Hexagonal Nb3Al3C5 from first principles

This crystal was derived from Zr3Al3C5 (P63/mmc) by replacing Zr by Nb.

How was it computed?
PBEsol: plane-wave DFT (GPAW), gave the structure
PET-MAD-S 1.6: machine-learned potential, relaxed for itself

Computing times, on virtual CPUs of a shared server
Method | k-points | One run
PBEsol (GPAW) | 12×12×1 | 2.1 min on 6 CPUs
PET-MAD-S 1.6 | n/a | under 1 s on 1 CPU
One run is the wall time to compute the 22-atom cell from scratch, at fixed geometry with those k-points, plus any analysis of its bands, orbitals and charges, which differs between methods.

The density of states is a broadened average over interpolated bands, and can be 20% or more from the value at the Fermi level itself. The formation energy's elemental references include diamond-cubic C.

Where are the atoms?
data_Nb3Al3C5
_symmetry_space_group_name_H-M 'P63/mmc'
_symmetry_Int_Tables_number 194
_cell_length_a 3.246
_cell_length_b 3.246
_cell_length_c 26.674
_cell_angle_alpha 90
_cell_angle_beta 90
_cell_angle_gamma 120
loop_
_atom_site_label
_atom_site_fract_x
_atom_site_fract_y
_atom_site_fract_z
C1 0.3333 0.6667 0.0469
C2 0 0 0.147
C3 0.3333 0.6667 0.25
Al1 0 0 0.25
Al2 0.3333 0.6667 0.1736
Nb1 0.6667 0.3333 0.0919
Nb2 0 0 0

What does the calculation predict?
Formation energy (eV/atom): PBEsol gives −0.319, PET-MAD-S 1.6 gives −0.441
Volume per atom (Å³): PBEsol gives 11.06, PET-MAD-S 1.6 gives 11.32
Bulk modulus (GPa): PET-MAD-S 1.6 gives 208
Density of states within 0.4 eV of E_F (states/eV per atom): PBEsol gives 0.30

It has no band gap in PBEsol, and the states at the Fermi level are mainly Nb d.

What is known of its stability?
At 0 K, PET-MAD-S 1.6 finds no imaginary vibration at the zone centre.